Relaxed structures: CdSnP2

In CdSnP2, every P atom was replaced by As or Sb. Each began in the structure of CdSnP2, and the atoms and the lattice relaxed within its symmetry.

CdSnAs2 (R3m), relaxed in PBEsol (VASP):
{"group": "R3m", "cell": {"a": 4.327, "c": 20.892}, "sites": [["As", "3a", 0, 0, 0.5034], ["As", "3a", 0, 0, 0.9951], ["Cd", "3a", 0, 0, 0.6335], ["Sn", "3a", 0, 0, 0.118]]}

CdSnAs2 (R3m), held on the lattice of CdSnP2, relaxed in PBEsol (VASP):
{"group": "R3m", "cell": {"a": 4.167, "c": 20.208}, "sites": [["As", "3a", 0, 0, 0.5044], ["As", "3a", 0, 0, 0.9945], ["Cd", "3a", 0, 0, 0.6329], ["Sn", "3a", 0, 0, 0.1182]]}
